Relaxed structures: Ba2LaRhO6

In Ba2LaRhO6, one O atom in 18 was replaced by N, S or Cl. All runs used one cell of 30 atoms, in which the atoms and the lattice relaxed.

Ba2LaRhO6 (Fm-3m), spin-polarized, relaxed in PBEsol:
{"group": "Fm-3m", "cell": {"a": 8.492}, "sites": [["Ba", "8c", 0.25, 0.25, 0.25], ["La", "4a", 0, 0, 0], ["O", "24e", 0, 0, 0.2714], ["Rh", "4b", 0, 0, 0.5]]}

N substituting for O in Ba2LaRhO6 (Fm-3m), 1 in 18, spin-polarized, relaxed in r2SCAN:
{"group": "Fmm2", "cell": {"a": 8.566, "b": 25.688, "c": 8.604}, "sites": [["Ba", "8b", 0.25, 0.25, 0.4131], ["Ba", "16e", 0.241, 0.0834, 0.4131], ["La", "4a", 0, 0, 0.6643], ["La", "8c", 0, 0.1664, 0.1621], ["N", "4a", 0, 0, 0.9553], ["O", "4a", 0, 0, 0.4041], ["O", "8c", 0, 0.077, 0.1756], ["O", "8c", 0, 0.0913, 0.667], ["O", "8c", 0, 0.1667, 0.4367], ["O", "8c", 0, 0.1681, 0.8912], ["O", "8c", 0, 0.2428, 0.6628], ["O", "8d", 0.2302, 0, 0.1772], ["O", "16e", 0.2279, 0.1673, 0.6643], ["Rh", "4a", 0, 0, 0.1658], ["Rh", "8c", 0, 0.1672, 0.6646]]}

N substituting for O in Ba2LaRhO6 (Fm-3m), 1 in 18, spin-polarized, relaxed in PBEsol (doubtful):
{"group": "Fmm2", "cell": {"a": 8.507, "b": 25.521, "c": 8.511}, "sites": [["Ba", "8b", 0.25, 0.25, 0.4136], ["Ba", "16e", 0.2403, 0.085, 0.4096], ["La", "4a", 0, 0, 0.6632], ["La", "8c", 0, 0.1667, 0.1624], ["N", "4a", 0, 0, 0.9572], ["O", "4a", 0, 0, 0.3977], ["O", "8c", 0, 0.0776, 0.1773], ["O", "8c", 0, 0.0907, 0.6691], ["O", "8c", 0, 0.1663, 0.4357], ["O", "8c", 0, 0.1677, 0.8929], ["O", "8c", 0, 0.2428, 0.6626], ["O", "8d", 0.2329, 0, 0.1813], ["O", "16e", 0.2283, 0.1671, 0.6652], ["Rh", "4a", 0, 0, 0.1625], ["Rh", "8c", 0, 0.1669, 0.6652]]}

S substituting for O in Ba2LaRhO6 (Fm-3m), 1 in 18, spin-polarized, relaxed in r2SCAN:
{"group": "Fmm2", "cell": {"a": 8.56, "b": 25.574, "c": 8.957}, "sites": [["Ba", "8b", 0.25, 0.25, 0.4002], ["Ba", "16e", 0.237, 0.0904, 0.406], ["La", "4a", 0, 0, 0.6596], ["La", "8c", 0, 0.1666, 0.153], ["O", "4a", 0, 0, 0.4215], ["O", "8c", 0, 0.0782, 0.2057], ["O", "8c", 0, 0.0931, 0.6477], ["O", "8c", 0, 0.1654, 0.8853], ["O", "8c", 0, 0.1721, 0.4321], ["O", "8c", 0, 0.242, 0.6693], ["O", "8d", 0.222, 0, 0.2022], ["O", "16e", 0.2311, 0.1677, 0.6581], ["Rh", "4a", 0, 0, 0.2031], ["Rh", "8c", 0, 0.1677, 0.6576], ["S", "4a", 0, 0, 0.9532]]}

S substituting for O in Ba2LaRhO6 (Fm-3m), 1 in 18, spin-polarized, relaxed in PBEsol:
{"group": "Fmm2", "cell": {"a": 8.485, "b": 25.416, "c": 8.854}, "sites": [["Ba", "8b", 0.25, 0.25, 0.3971], ["Ba", "16e", 0.2358, 0.0888, 0.4062], ["La", "4a", 0, 0, 0.6628], ["La", "8c", 0, 0.1668, 0.1523], ["O", "4a", 0, 0, 0.4215], ["O", "8c", 0, 0.0779, 0.2058], ["O", "8c", 0, 0.0919, 0.6461], ["O", "8c", 0, 0.1651, 0.8834], ["O", "8c", 0, 0.1716, 0.4318], ["O", "8c", 0, 0.2433, 0.668], ["O", "8d", 0.227, 0, 0.2075], ["O", "16e", 0.23, 0.1676, 0.658], ["Rh", "4a", 0, 0, 0.2044], ["Rh", "8c", 0, 0.1675, 0.6568], ["S", "4a", 0, 0, 0.957]]}

S substituting for O in Ba2LaRhO6 (Fm-3m), 1 in 18, spin-polarized, relaxed in HSE06:
{"group": "Fmm2", "cell": {"a": 8.535, "b": 25.421, "c": 8.969}, "sites": [["Ba", "8b", 0.25, 0.25, 0.3975], ["Ba", "16e", 0.2363, 0.0914, 0.4044], ["La", "4a", 0, 0, 0.6603], ["La", "8c", 0, 0.1663, 0.1514], ["O", "4a", 0, 0, 0.4238], ["O", "8c", 0, 0.0782, 0.2082], ["O", "8c", 0, 0.0942, 0.6478], ["O", "8c", 0, 0.1653, 0.8859], ["O", "8c", 0, 0.1725, 0.432], ["O", "8c", 0, 0.2408, 0.6708], ["O", "8d", 0.2193, 0, 0.2027], ["O", "16e", 0.2318, 0.1676, 0.6578], ["Rh", "4a", 0, 0, 0.2051], ["Rh", "8c", 0, 0.1679, 0.6574], ["S", "4a", 0, 0, 0.954]]}

Cl substituting for O in Ba2LaRhO6 (Fm-3m), 1 in 18, spin-polarized, relaxed in r2SCAN:
{"group": "Fmm2", "cell": {"a": 8.568, "b": 25.545, "c": 8.956}, "sites": [["Ba", "8b", 0.25, 0.25, 0.3991], ["Ba", "16e", 0.2355, 0.0917, 0.4029], ["Cl", "4a", 0, 0, 0.9566], ["La", "4a", 0, 0, 0.657], ["La", "8c", 0, 0.167, 0.1514], ["O", "4a", 0, 0, 0.4196], ["O", "8c", 0, 0.0778, 0.2054], ["O", "8c", 0, 0.0925, 0.6516], ["O", "8c", 0, 0.1653, 0.8858], ["O", "8c", 0, 0.1706, 0.4309], ["O", "8c", 0, 0.2417, 0.6678], ["O", "8d", 0.2287, 0, 0.2072], ["O", "16e", 0.2319, 0.1674, 0.6582], ["Rh", "4a", 0, 0, 0.2088], ["Rh", "8c", 0, 0.1674, 0.6576]]}

Cl substituting for O in Ba2LaRhO6 (Fm-3m), 1 in 18, spin-polarized, relaxed in PBEsol:
{"group": "Fmm2", "cell": {"a": 8.487, "b": 25.431, "c": 8.85}, "sites": [["Ba", "8b", 0.25, 0.25, 0.3965], ["Ba", "16e", 0.2345, 0.0908, 0.4037], ["Cl", "4a", 0, 0, 0.9591], ["La", "4a", 0, 0, 0.6608], ["La", "8c", 0, 0.1673, 0.1512], ["O", "4a", 0, 0, 0.4212], ["O", "8c", 0, 0.0778, 0.2055], ["O", "8c", 0, 0.0911, 0.6502], ["O", "8c", 0, 0.1652, 0.884], ["O", "8c", 0, 0.1701, 0.4304], ["O", "8c", 0, 0.2431, 0.6658], ["O", "8d", 0.2297, 0, 0.2099], ["O", "16e", 0.2305, 0.1672, 0.658], ["Rh", "4a", 0, 0, 0.2106], ["Rh", "8c", 0, 0.1672, 0.6571]]}
